Relaxed structures: CuBiO3

In CuBiO3 at 6 GPa, every O atom was replaced by S or Se. Each began in the structure of CuBiO3, and the atoms and the lattice relaxed at 6 GPa within its symmetry.

CuBiS3 (R-3c), at 6 GPa, relaxed in PBEsol (VASP):
{"group": "R-3c", "cell": {"a": 7.47, "c": 11.122}, "sites": [["Bi", "6b", 0, 0, 0], ["Cu", "6a", 0, 0, 0.25], ["S", "18e", 0, 0.2868, 0.25]]}
